Relaxed structures: Sr2SbBr

Films of Sr2SbBr with (101) faces were cut to different thicknesses. Each has the bulk's composition, and bare surfaces. Indices refer to the conventional cell of the ordered crystal (I41/amd). On the cubic axes of the simpler crystal in which Br and Sb aren't told apart, (101) is of the type {210}. The in-plane lattice was held at the bulk's, and all atoms relaxed.

Sr2SbBr (I41/amd), relaxed in r2SCAN+D4+SOC (our DFT code):
{"group": "I4_1/amd", "origin": 2, "cell": {"a": 6.534, "c": 13.503}, "sites": [["Br", "4a", 0, 0.25, 0.875], ["Sb", "4b", 0, 0.25, 0.375], ["Sr", "8e", 0, 0.25, 0.136]]}

Sr2SbBr (I41/amd), relaxed in LDA (SIESTA):
{"group": "I4_1/amd", "origin": 2, "cell": {"a": 6.399, "c": 13.052}, "sites": [["Br", "4a", 0, 0.25, 0.875], ["Sb", "4b", 0, 0.25, 0.375], ["Sr", "8e", 0, 0.25, 0.1325]]}

The (101) surface of Sr2SbBr (I41/amd), 5.8 Å film, relaxed in HSE06 (our DFT code):
8
Lattice="6.5494 0 0 -3.2747 7.6111 0 0 0 17.3654" pbc="T T F"
Br 0 4.26 6.503
Sr 3.275 4.323 6.773
Sb 3.275 1.412 7.891
Sr 0 1.407 8.237
Sr 0 6.041 9.128
Sb 3.275 6.036 9.474
Sr 3.275 3.125 10.592
Br 0 3.188 10.862

The (101) surface of Sr2SbBr (I41/amd), 5.8 Å film, relaxed in PBEsol (our DFT code):
8
Lattice="6.473 0 0 -3.2365 7.397 0 0 0 17.3654" pbc="T T F"
Br 0 4.175 6.55
Sr 3.236 4.273 6.802
Sb 3.236 1.352 7.83
Sr 0 1.391 8.187
Sr 0 5.847 9.178
Sb 3.236 5.887 9.535
Sr 3.236 2.966 10.563
Br 0 3.064 10.816

The (101) surface of Sr2SbBr (I41/amd), 5.8 Å film, relaxed in r2SCAN (our DFT code):
8
Lattice="6.5552 0 0 -3.2776 7.5563 0 0 0 17.3654" pbc="T T F"
Br 0 4.252 6.522
Sr 3.278 4.328 6.776
Sb 3.278 1.398 7.854
Sr 0 1.4 8.209
Sr 0 5.994 9.157
Sb 3.278 5.996 9.511
Sr 3.278 3.066 10.59
Br 0 3.142 10.844

The (101) surface of Sr2SbBr (I41/amd), 5.8 Å film, relaxed in r2SCAN+D4+SOC (our DFT code):
8
Lattice="6.5343 0 0 -3.2672 7.5009 0 0 0 17.3654" pbc="T T F"
Br 0 4.239 6.527
Sr 3.267 4.322 6.781
Sb 3.267 1.383 7.827
Sr 0 1.392 8.19
Sr 0 5.949 9.175
Sb 3.267 5.958 9.538
Sr 3.267 3.018 10.585
Br 0 3.102 10.838

The (101) surface of Sr2SbBr (I41/amd), 5.8 Å film, relaxed in LDA (SIESTA):
8
Lattice="6.399 0 0 -3.1995 7.2686 0 0 0 17.3654" pbc="T T F"
Br 0 4.13 6.599
Sr 3.2 4.259 6.849
Sb 3.2 1.316 7.759
Sr 0 1.354 8.156
Sr 0 5.759 9.209
Sb 3.2 5.797 9.606
Sr 3.2 2.854 10.517
Br 0 2.983 10.766

The (101) surface of Sr2SbBr (I41/amd), 11.6 Å film, relaxed in HSE06 (our DFT code):
16
Lattice="6.5494 0 0 -3.2747 7.6111 0 0 0 23.1859" pbc="T T F"
Br 0 4.36 6.552
Sr 3.275 4.374 6.737
Sb 3.275 1.481 7.796
Sr 0 1.455 8.064
Sr 0 6.222 9.178
Sb 3.275 6.055 9.403
Sr 3.275 3.054 10.748
Br 0 2.858 10.94
Br 0 7.504 12.246
Sr 3.275 7.309 12.437
Sb 3.275 4.308 13.783
Sr 0 4.141 14.008
Sr 3.275 1.296 15.122
Sb 0 1.27 15.39
Sr 3.275 5.988 16.449
Br 0 6.003 16.634

The (101) surface of Sr2SbBr (I41/amd), 11.6 Å film, relaxed in PBEsol (our DFT code):
16
Lattice="6.473 0 0 -3.2365 7.397 0 0 0 23.1859" pbc="T T F"
Br 0 4.227 6.612
Sr 3.236 4.259 6.779
Sb 3.236 1.385 7.838
Sr 0 1.408 8.089
Sr 0 5.956 9.264
Sb 3.236 5.865 9.456
Sr 3.236 2.906 10.765
Br 0 2.814 10.925
Br 0 7.256 12.261
Sr 3.236 7.165 12.421
Sb 3.236 4.206 13.73
Sr 0 4.115 13.922
Sr 3.236 1.266 15.097
Sb 0 1.289 15.348
Sr 3.236 5.812 16.406
Br 0 5.844 16.574

The (101) surface of Sr2SbBr (I41/amd), 11.6 Å film, relaxed in r2SCAN (our DFT code):
16
Lattice="6.5552 0 0 -3.2776 7.5563 0 0 0 23.1859" pbc="T T F"
Br 0 4.325 6.558
Sr 3.278 4.346 6.727
Sb 3.278 1.449 7.793
Sr 0 1.437 8.054
Sr 0 6.14 9.203
Sb 3.278 6 9.413
Sr 3.278 3.008 10.752
Br 0 2.854 10.928
Br 0 7.434 12.258
Sr 3.278 7.28 12.434
Sb 3.278 4.288 13.773
Sr 0 4.147 13.983
Sr 3.278 1.295 15.132
Sb 0 1.283 15.393
Sr 3.278 5.942 16.459
Br 0 5.962 16.628

The (101) surface of Sr2SbBr (I41/amd), 11.6 Å film, relaxed in r2SCAN+D4+SOC (our DFT code):
16
Lattice="6.5343 0 0 -3.2672 7.5009 0 0 0 23.1859" pbc="T T F"
Br 0 4.298 6.563
Sr 3.267 4.321 6.731
Sb 3.267 1.426 7.796
Sr 0 1.422 8.053
Sr 0 6.075 9.224
Sb 3.267 5.952 9.427
Sr 3.267 2.97 10.753
Br 0 2.843 10.923
Br 0 7.37 12.263
Sr 3.267 7.242 12.433
Sb 3.267 4.261 13.758
Sr 0 4.137 13.962
Sr 3.267 1.289 15.133
Sb 0 1.286 15.39
Sr 3.267 5.891 16.455
Br 0 5.915 16.623

The (101) surface of Sr2SbBr (I41/amd), 11.6 Å film, relaxed in LDA (SIESTA):
16
Lattice="6.399 0 0 -3.1995 7.2686 0 0 0 23.1859" pbc="T T F"
Br 0 4.167 6.677
Sr 3.2 4.208 6.837
Sb 3.2 1.339 7.843
Sr 0 1.378 8.12
Sr 0 5.838 9.318
Sb 3.2 5.762 9.51
Sr 3.2 2.822 10.756
Br 0 2.778 10.921
Br 0 7.118 12.265
Sr 3.2 7.074 12.43
Sb 3.2 4.134 13.676
Sr 0 4.058 13.868
Sr 3.2 1.25 15.065
Sb 0 1.289 15.343
Sr 3.2 5.688 16.349
Br 0 5.729 16.509

The (101) surface of Sr2SbBr (I41/amd), 17.5 Å film, relaxed in HSE06 (our DFT code):
24
Lattice="6.5494 0 0 -3.2747 7.6111 0 0 0 29.0064" pbc="T T F"
Br 0 4.384 6.499
Sr 3.275 4.394 6.688
Sb 3.275 1.509 7.768
Sr 0 1.48 8.009
Sr 0 6.246 9.137
Sb 3.275 6.084 9.344
Sr 3.275 3.094 10.718
Br 0 2.906 10.87
Br 0 7.499 12.26
Sr 3.275 7.316 12.381
Sb 3.275 4.383 13.746
Sr 0 4.208 13.862
Sr 3.275 1.457 15.144
Sb 0 1.283 15.261
Sr 3.275 5.96 16.625
Br 0 5.777 16.746
Br 3.275 2.759 18.136
Sr 0 2.571 18.289
Sb 3.275 7.192 19.662
Sr 0 7.031 19.869
Sr 3.275 4.185 20.998
Sb 0 4.156 21.238
Sr 0 1.272 22.318
Br 3.275 1.281 22.507

The (101) surface of Sr2SbBr (I41/amd), 17.5 Å film, relaxed in PBEsol (our DFT code):
24
Lattice="6.473 0 0 -3.2365 7.397 0 0 0 29.0064" pbc="T T F"
Br 0 4.282 6.604
Sr 3.236 4.304 6.764
Sb 3.236 1.44 7.842
Sr 0 1.461 8.079
Sr 0 6.009 9.259
Sb 3.236 5.911 9.431
Sr 3.236 2.957 10.772
Br 0 2.86 10.904
Br 0 7.267 12.298
Sr 3.236 7.152 12.402
Sb 3.236 4.244 13.746
Sr 0 4.142 13.843
Sr 3.236 1.364 15.163
Sb 0 1.262 15.26
Sr 3.236 5.751 16.604
Br 0 5.636 16.709
Br 3.236 2.646 18.102
Sr 0 2.549 18.235
Sb 3.236 6.992 19.575
Sr 0 6.894 19.747
Sr 3.236 4.045 20.927
Sb 0 4.066 21.164
Sr 0 1.202 22.242
Br 3.236 1.224 22.402

The (101) surface of Sr2SbBr (I41/amd), 17.5 Å film, relaxed in r2SCAN (our DFT code):
24
Lattice="6.5552 0 0 -3.2776 7.5563 0 0 0 29.0064" pbc="T T F"
Br 0 4.358 6.508
Sr 3.278 4.372 6.676
Sb 3.278 1.484 7.762
Sr 0 1.469 8.002
Sr 0 6.173 9.16
Sb 3.278 6.032 9.353
Sr 3.278 3.048 10.719
Br 0 2.9 10.86
Br 0 7.432 12.262
Sr 3.278 7.277 12.378
Sb 3.278 4.343 13.743
Sr 0 4.198 13.849
Sr 3.278 1.426 15.158
Sb 0 1.281 15.264
Sr 3.278 5.904 16.628
Br 0 5.749 16.745
Br 3.278 2.725 18.146
Sr 0 2.576 18.288
Sb 3.278 7.149 19.653
Sr 0 7.008 19.846
Sr 3.278 4.156 21.005
Sb 0 4.141 21.245
Sr 0 1.252 22.33
Br 3.278 1.267 22.498

The (101) surface of Sr2SbBr (I41/amd), 17.5 Å film, relaxed in r2SCAN+D4+SOC (our DFT code):
24
Lattice="6.5343 0 0 -3.2672 7.5009 0 0 0 29.0064" pbc="T T F"
Br 0 4.316 6.525
Sr 3.267 4.332 6.692
Sb 3.267 1.448 7.779
Sr 0 1.44 8.014
Sr 0 6.094 9.191
Sb 3.267 5.969 9.379
Sr 3.267 2.998 10.738
Br 0 2.872 10.87
Br 0 7.366 12.275
Sr 3.267 7.229 12.384
Sb 3.267 4.306 13.745
Sr 0 4.18 13.842
Sr 3.267 1.403 15.165
Sb 0 1.277 15.262
Sr 3.267 5.856 16.623
Br 0 5.719 16.732
Br 3.267 2.711 18.137
Sr 0 2.586 18.269
Sb 3.267 7.115 19.627
Sr 0 6.991 19.815
Sr 3.267 4.143 20.993
Sb 0 4.136 21.227
Sr 0 1.251 22.314
Br 3.267 1.267 22.482

The (101) surface of Sr2SbBr (I41/amd), 17.5 Å film, relaxed in LDA (SIESTA):
24
Lattice="6.399 0 0 -3.1995 7.2686 0 0 0 29.0064" pbc="T T F"
Br 0 4.16 6.707
Sr 3.2 4.19 6.861
Sb 3.2 1.338 7.902
Sr 0 1.373 8.154
Sr 0 5.831 9.355
Sb 3.2 5.749 9.523
Sr 3.2 2.825 10.818
Br 0 2.777 10.943
Br 0 7.111 12.336
Sr 3.2 7.032 12.433
Sb 3.2 4.155 13.746
Sr 0 4.087 13.833
Sr 3.2 1.324 15.174
Sb 0 1.256 15.26
Sr 3.2 5.647 16.573
Br 0 5.568 16.67
Br 3.2 2.634 18.063
Sr 0 2.585 18.188
Sb 3.2 6.93 19.484
Sr 0 6.848 19.651
Sr 3.2 4.037 20.853
Sb 0 4.073 21.105
Sr 0 1.22 22.145
Br 3.2 1.25 22.299
